Relaxed structures: InGa3P2Sb2

In InGa3P2Sb2, one Ga atom in 12 (next to 4 Sb) was replaced by B, Si or Ge. All runs used one cell of 32 atoms, in which the atoms and the lattice relaxed.

InGa3P2Sb2 (P-4m2), relaxed in r2SCAN (our DFT code):
{"group": "P-4m2", "cell": {"a": 4.179, "c": 11.802}, "sites": [["Ga", "1b", 0.5, 0.5, 0], ["Ga", "2e", 0, 0, 0.2668], ["In", "1c", 0.5, 0.5, 0.5], ["P", "2g", 0, 0.5, 0.3738], ["Sb", "2g", 0, 0.5, 0.8669]]}

InGa3P2Sb2 (P-4m2), relaxed in GAM (VASP):
{"group": "P-4m2", "cell": {"a": 4.259, "c": 12.049}, "sites": [["Ga", "1b", 0.5, 0.5, 0], ["Ga", "2e", 0, 0, 0.2702], ["In", "1c", 0.5, 0.5, 0.5], ["P", "2g", 0, 0.5, 0.3768], ["Sb", "2g", 0, 0.5, 0.8652]]}

InGa3P2Sb2 (P-4m2), relaxed in r2SCAN+SOC (our DFT code):
{"group": "P-4m2", "cell": {"a": 4.178, "c": 11.803}, "sites": [["Ga", "1b", 0.5, 0.5, 0], ["Ga", "2e", 0, 0, 0.2668], ["In", "1c", 0.5, 0.5, 0.5], ["P", "2g", 0, 0.5, 0.3739], ["Sb", "2g", 0, 0.5, 0.8669]]}

InGa3P2Sb2 (P-4m2), relaxed in PBE0-1/3 (our DFT code):
{"group": "P-4m2", "cell": {"a": 4.16, "c": 11.792}, "sites": [["Ga", "1b", 0.5, 0.5, 0], ["Ga", "2e", 0, 0, 0.2669], ["In", "1c", 0.5, 0.5, 0.5], ["P", "2g", 0, 0.5, 0.3743], ["Sb", "2g", 0, 0.5, 0.8669]]}

InGa3P2Sb2 (P-4m2), relaxed in optB88-vdW (CP2K):
{"group": "P-4m2", "cell": {"a": 4.253, "c": 11.974}, "sites": [["Ga", "1b", 0.5, 0.5, 0], ["Ga", "2e", 0, 0, 0.2692], ["In", "1c", 0.5, 0.5, 0.5], ["P", "2g", 0, 0.5, 0.3753], ["Sb", "2g", 0, 0.5, 0.8657]]}

B substituting for Ga (next to 4 Sb) in InGa3P2Sb2 (P-4m2), 1 in 12, relaxed in r2SCAN (our DFT code):
{"group": "I-4m2", "cell": {"a": 8.28, "c": 23.377}, "sites": [["B", "2a", 0, 0, 0], ["Ga", "2b", 0, 0, 0.5], ["Ga", "4f", 0, 0.5, 0.5003], ["Ga", "16j", 0.2433, 0.2445, 0.1313], ["In", "2c", 0, 0.5, 0.25], ["In", "2d", 0, 0.5, 0.75], ["In", "4e", 0, 0, 0.2549], ["P", "8i", 0, 0.246, 0.8118], ["P", "8i", 0, 0.257, 0.3169], ["Sb", "8i", 0, 0.2278, 0.059], ["Sb", "8i", 0, 0.2504, 0.5673]]}

B substituting for Ga (next to 4 Sb) in InGa3P2Sb2 (P-4m2), 1 in 12, relaxed in PBEsol (our DFT code):
{"group": "I-4m2", "cell": {"a": 8.249, "c": 23.265}, "sites": [["B", "2a", 0, 0, 0], ["Ga", "2b", 0, 0, 0.5], ["Ga", "4f", 0, 0.5, 0.5003], ["Ga", "16j", 0.2427, 0.2442, 0.1314], ["In", "2c", 0, 0.5, 0.25], ["In", "2d", 0, 0.5, 0.75], ["In", "4e", 0, 0, 0.2554], ["P", "8i", 0, 0.2456, 0.8115], ["P", "8i", 0, 0.2574, 0.317], ["Sb", "8i", 0, 0.2268, 0.0587], ["Sb", "8i", 0, 0.2504, 0.5675]]}

B substituting for Ga (next to 4 Sb) in InGa3P2Sb2 (P-4m2), 1 in 12, relaxed in GAM (VASP):
{"group": "I-4m2", "cell": {"a": 8.424, "c": 23.789}, "sites": [["B", "2a", 0, 0, 0], ["Ga", "2b", 0, 0, 0.5], ["Ga", "4f", 0, 0.5, 0.5008], ["Ga", "16j", 0.2432, 0.2441, 0.1325], ["In", "2c", 0, 0.5, 0.25], ["In", "2d", 0, 0.5, 0.75], ["In", "4e", 0, 0, 0.2546], ["P", "8i", 0, 0.2463, 0.8106], ["P", "8i", 0, 0.2571, 0.3155], ["Sb", "8i", 0, 0.2246, 0.0587], ["Sb", "8i", 0, 0.2501, 0.568]]}

B substituting for Ga (next to 4 Sb) in InGa3P2Sb2 (P-4m2), 1 in 12, relaxed in r2SCAN+SOC (our DFT code):
{"group": "I-4m2", "cell": {"a": 8.277, "c": 23.378}, "sites": [["B", "2a", 0, 0, 0], ["Ga", "2b", 0, 0, 0.5], ["Ga", "4f", 0, 0.5, 0.5005], ["Ga", "16j", 0.2432, 0.2446, 0.1313], ["In", "2c", 0, 0.5, 0.25], ["In", "2d", 0, 0.5, 0.75], ["In", "4e", 0, 0, 0.2549], ["P", "8i", 0, 0.246, 0.8118], ["P", "8i", 0, 0.2569, 0.3168], ["Sb", "8i", 0, 0.228, 0.059], ["Sb", "8i", 0, 0.2502, 0.5673]]}

B substituting for Ga (next to 4 Sb) in InGa3P2Sb2 (P-4m2), 1 in 12, relaxed in HSE06 (our DFT code):
{"group": "I-4m2", "cell": {"a": 8.275, "c": 23.426}, "sites": [["B", "2a", 0, 0, 0], ["Ga", "2b", 0, 0, 0.5], ["Ga", "4f", 0, 0.5, 0.5004], ["Ga", "16j", 0.243, 0.2443, 0.1312], ["In", "2c", 0, 0.5, 0.25], ["In", "2d", 0, 0.5, 0.75], ["In", "4e", 0, 0, 0.255], ["P", "8i", 0, 0.2459, 0.8116], ["P", "8i", 0, 0.2571, 0.3167], ["Sb", "8i", 0, 0.2269, 0.0588], ["Sb", "8i", 0, 0.2504, 0.5673]]}

B substituting for Ga (next to 4 Sb) in InGa3P2Sb2 (P-4m2), 1 in 12, relaxed in PBE0-1/3 (our DFT code):
{"group": "I-4m2", "cell": {"a": 8.239, "c": 23.344}, "sites": [["B", "2a", 0, 0, 0], ["Ga", "2b", 0, 0, 0.5], ["Ga", "4f", 0, 0.5, 0.5001], ["Ga", "16j", 0.2432, 0.2442, 0.1312], ["In", "2c", 0, 0.5, 0.25], ["In", "2d", 0, 0.5, 0.75], ["In", "4e", 0, 0, 0.2551], ["P", "8i", 0, 0.2458, 0.8115], ["P", "8i", 0, 0.2571, 0.3167], ["Sb", "8i", 0, 0.2268, 0.0589], ["Sb", "8i", 0, 0.2507, 0.5672]]}

B substituting for Ga (next to 4 Sb) in InGa3P2Sb2 (P-4m2), 1 in 12, relaxed in optB88-vdW (CP2K):
{"group": "I-4m2", "cell": {"a": 8.417, "c": 23.717}, "sites": [["B", "2a", 0, 0, 0], ["Ga", "2b", 0, 0, 0.5], ["Ga", "4f", 0, 0.5, 0.5011], ["Ga", "16j", 0.2413, 0.2437, 0.1319], ["In", "2c", 0, 0.5, 0.25], ["In", "2d", 0, 0.5, 0.75], ["In", "4e", 0, 0, 0.2557], ["P", "8i", 0, 0.2452, 0.811], ["P", "8i", 0, 0.2579, 0.3167], ["Sb", "8i", 0, 0.2274, 0.0586], ["Sb", "8i", 0, 0.25, 0.5681]]}

Si substituting for Ga (next to 4 Sb) in InGa3P2Sb2 (P-4m2), 1 in 12, relaxed in r2SCAN (our DFT code):
{"group": "I-4m2", "cell": {"a": 8.381, "c": 23.567}, "sites": [["Ga", "2b", 0, 0, 0.5], ["Ga", "4f", 0, 0.5, 0.5022], ["Ga", "16j", 0.2475, 0.2508, 0.8656], ["In", "2c", 0, 0.5, 0.25], ["In", "2d", 0, 0.5, 0.75], ["In", "4e", 0, 0, 0.2518], ["P", "8i", 0, 0.2485, 0.8123], ["P", "8i", 0, 0.2527, 0.3141], ["Sb", "8i", 0, 0.2487, 0.5672], ["Sb", "8i", 0, 0.2487, 0.0659], ["Si", "2a", 0, 0, 0]]}

Si substituting for Ga (next to 4 Sb) in InGa3P2Sb2 (P-4m2), 1 in 12, relaxed in PBEsol (our DFT code):
{"group": "I-4m2", "cell": {"a": 8.352, "c": 23.465}, "sites": [["Ga", "2b", 0, 0, 0.5], ["Ga", "4f", 0, 0.5, 0.5023], ["Ga", "16j", 0.2474, 0.2506, 0.8654], ["In", "2c", 0, 0.5, 0.25], ["In", "2d", 0, 0.5, 0.75], ["In", "4e", 0, 0, 0.2521], ["P", "8i", 0, 0.2483, 0.812], ["P", "8i", 0, 0.253, 0.3141], ["Sb", "8i", 0, 0.2486, 0.5674], ["Sb", "8i", 0, 0.249, 0.066], ["Si", "2a", 0, 0, 0]]}

Si substituting for Ga (next to 4 Sb) in InGa3P2Sb2 (P-4m2), 1 in 12, relaxed in GAM (VASP):
{"group": "I-4m2", "cell": {"a": 8.529, "c": 24.067}, "sites": [["Ga", "2b", 0, 0, 0.5], ["Ga", "4f", 0, 0.5, 0.5026], ["Ga", "16j", 0.2476, 0.2502, 0.8645], ["In", "2c", 0, 0.5, 0.25], ["In", "2d", 0, 0.5, 0.75], ["In", "4e", 0, 0, 0.2517], ["P", "8i", 0, 0.2485, 0.811], ["P", "8i", 0, 0.2532, 0.3129], ["Sb", "8i", 0, 0.2454, 0.0653], ["Sb", "8i", 0, 0.2485, 0.568], ["Si", "2a", 0, 0, 0]]}

Si substituting for Ga (next to 4 Sb) in InGa3P2Sb2 (P-4m2), 1 in 12, relaxed in r2SCAN+SOC (our DFT code):
{"group": "I-4m2", "cell": {"a": 8.38, "c": 23.565}, "sites": [["Ga", "2b", 0, 0, 0.5], ["Ga", "4f", 0, 0.5, 0.5022], ["Ga", "16j", 0.2475, 0.2508, 0.8656], ["In", "2c", 0, 0.5, 0.25], ["In", "2d", 0, 0.5, 0.75], ["In", "4e", 0, 0, 0.2518], ["P", "8i", 0, 0.2485, 0.8122], ["P", "8i", 0, 0.2527, 0.3141], ["Sb", "8i", 0, 0.2488, 0.5672], ["Sb", "8i", 0, 0.2488, 0.0659], ["Si", "2a", 0, 0, 0]]}

Si substituting for Ga (next to 4 Sb) in InGa3P2Sb2 (P-4m2), 1 in 12, relaxed in HSE06 (our DFT code):
{"group": "I-4m2", "cell": {"a": 8.379, "c": 23.627}, "sites": [["Ga", "2b", 0, 0, 0.5], ["Ga", "4f", 0, 0.5, 0.5022], ["Ga", "16j", 0.2475, 0.2506, 0.8656], ["In", "2c", 0, 0.5, 0.25], ["In", "2d", 0, 0.5, 0.75], ["In", "4e", 0, 0, 0.2518], ["P", "8i", 0, 0.2484, 0.812], ["P", "8i", 0, 0.2527, 0.314], ["Sb", "8i", 0, 0.2483, 0.0657], ["Sb", "8i", 0, 0.2487, 0.5672], ["Si", "2a", 0, 0, 0]]}

Si substituting for Ga (next to 4 Sb) in InGa3P2Sb2 (P-4m2), 1 in 12, relaxed in optB88-vdW (CP2K):
{"group": "I-4m2", "cell": {"a": 8.523, "c": 23.906}, "sites": [["Ga", "2b", 0, 0, 0.5], ["Ga", "4f", 0, 0.5, 0.5033], ["Ga", "16j", 0.2481, 0.2502, 0.8648], ["In", "2c", 0, 0.5, 0.25], ["In", "2d", 0, 0.5, 0.75], ["In", "4e", 0, 0, 0.2518], ["P", "8i", 0, 0.2484, 0.8117], ["P", "8i", 0, 0.253, 0.3135], ["Sb", "8i", 0, 0.2479, 0.568], ["Sb", "8i", 0, 0.2493, 0.0659], ["Si", "2a", 0, 0, 0]]}

Ge substituting for Ga (next to 4 Sb) in InGa3P2Sb2 (P-4m2), 1 in 12, relaxed in r2SCAN (our DFT code):
{"group": "I-4m2", "cell": {"a": 8.391, "c": 23.622}, "sites": [["Ga", "2b", 0, 0, 0.5], ["Ga", "4f", 0, 0.5, 0.5017], ["Ga", "16j", 0.2484, 0.2511, 0.6345], ["Ge", "2a", 0, 0, 0], ["In", "2c", 0, 0.5, 0.25], ["In", "2d", 0, 0.5, 0.75], ["In", "4e", 0, 0, 0.2505], ["P", "8i", 0, 0.2495, 0.8128], ["P", "8i", 0, 0.2508, 0.3132], ["Sb", "8i", 0, 0.2489, 0.5669], ["Sb", "8i", 0, 0.2539, 0.0675]]}

Ge substituting for Ga (next to 4 Sb) in InGa3P2Sb2 (P-4m2), 1 in 12, relaxed in PBEsol (our DFT code):
{"group": "I-4m2", "cell": {"a": 8.362, "c": 23.512}, "sites": [["Ga", "2b", 0, 0, 0.5], ["Ga", "4f", 0, 0.5, 0.502], ["Ga", "16j", 0.2485, 0.2513, 0.6347], ["Ge", "2a", 0, 0, 0], ["In", "2c", 0, 0.5, 0.25], ["In", "2d", 0, 0.5, 0.75], ["In", "4e", 0, 0, 0.2508], ["P", "8i", 0, 0.2493, 0.8125], ["P", "8i", 0, 0.2512, 0.3133], ["Sb", "8i", 0, 0.2486, 0.5671], ["Sb", "8i", 0, 0.2542, 0.0675]]}

Ge substituting for Ga (next to 4 Sb) in InGa3P2Sb2 (P-4m2), 1 in 12, relaxed in GAM (VASP):
{"group": "I-4m2", "cell": {"a": 8.544, "c": 24.134}, "sites": [["Ga", "2b", 0, 0, 0.5], ["Ga", "4f", 0, 0.5, 0.5018], ["Ga", "16j", 0.2486, 0.2508, 0.6359], ["Ge", "2a", 0, 0, 0], ["In", "2c", 0, 0.5, 0.25], ["In", "2d", 0, 0.5, 0.75], ["In", "4e", 0, 0, 0.2502], ["P", "8i", 0, 0.2497, 0.8115], ["P", "8i", 0, 0.2507, 0.3117], ["Sb", "8i", 0, 0.2488, 0.5677], ["Sb", "8i", 0, 0.2531, 0.0679]]}

Ge substituting for Ga (next to 4 Sb) in InGa3P2Sb2 (P-4m2), 1 in 12, relaxed in r2SCAN+SOC (our DFT code):
{"group": "I-4m2", "cell": {"a": 8.389, "c": 23.62}, "sites": [["Ga", "2b", 0, 0, 0.5], ["Ga", "4f", 0, 0.5, 0.5017], ["Ga", "16j", 0.2484, 0.2511, 0.6345], ["Ge", "2a", 0, 0, 0], ["In", "2c", 0, 0.5, 0.25], ["In", "2d", 0, 0.5, 0.75], ["In", "4e", 0, 0, 0.2505], ["P", "8i", 0, 0.2495, 0.8127], ["P", "8i", 0, 0.2508, 0.3132], ["Sb", "8i", 0, 0.2489, 0.5669], ["Sb", "8i", 0, 0.2539, 0.0675]]}

Ge substituting for Ga (next to 4 Sb) in InGa3P2Sb2 (P-4m2), 1 in 12, relaxed in HSE06 (our DFT code):
{"group": "I-4m2", "cell": {"a": 8.387, "c": 23.695}, "sites": [["Ga", "2b", 0, 0, 0.5], ["Ga", "4f", 0, 0.5, 0.5015], ["Ga", "16j", 0.2484, 0.2509, 0.6345], ["Ge", "2a", 0, 0, 0], ["In", "2c", 0, 0.5, 0.25], ["In", "2d", 0, 0.5, 0.75], ["In", "4e", 0, 0, 0.2503], ["P", "8i", 0, 0.2496, 0.8126], ["P", "8i", 0, 0.2505, 0.3129], ["Sb", "8i", 0, 0.2489, 0.5668], ["Sb", "8i", 0, 0.2534, 0.0675]]}
